Hexagonal Sr2Zn5Cd5 from first principles

Sr2Zn5Cd5 was derived from Sr2Pd5Cd5 (P-6m2; itself made from SrAg5 by substitution) by replacing Pd by Zn.

VASP relaxed the cell in PBE, with PBE PAW potentials (Zn, Sr_sv, Cd), a 450 eV cutoff, Gaussian smearing of 0.1 eV. A copy was also relaxed with the machine-learned potential PET-OMat-S.

Computing times, on virtual CPUs of a shared server
Method | k-points | One run
PBE (VASP) | 7×7×4 | 3.6 min on 2 CPUs
PET-OMat-S | n/a | under 1 s on 1 CPU
One run is the wall time to compute the 12-atom cell from scratch, at fixed geometry with those k-points, plus any analysis of its bands, orbitals and charges, which differs between methods.

The density of states is a broadened average over interpolated bands, and can be 20% or more from the value at the Fermi level itself. The k-mesh alone can make changes of about 3% in the density of states, so its trend here is hardly resolved.

Property | Method and value
Formation energy (eV/atom) | PBE gives −0.179, PET-OMat-S gives −0.175
Volume per atom (Å³) | PBE gives 22.74, PET-OMat-S gives 22.74
Bulk modulus (GPa) | PET-OMat-S gives 43
Density of states within 0.4 eV of E_F (states/eV per atom) | PBE gives 0.42

It has no band gap in PBE.

At 0 K, PET-OMat-S finds no imaginary vibration in a supercell of 48 atoms.

The crystal is hexagonal (P-6m2). Its primitive cell in POSCAR format:
Sr2Zn5Cd5
1.0
2.9542 -5.1169 0
2.9542 5.1169 0
0 0 9.025
Sr Zn Cd
2 5 5
Direct
0 0 0.7601
0 0 0.2399
0.4883 0.9765 0
0.4883 0.5117 0
0.0235 0.5117 0
0.3333 0.6667 0.762
0.3333 0.6667 0.238
0.6667 0.3333 0.7693
0.6667 0.3333 0.2307
0.498 0.996 0.5
0.498 0.502 0.5
0.004 0.502 0.5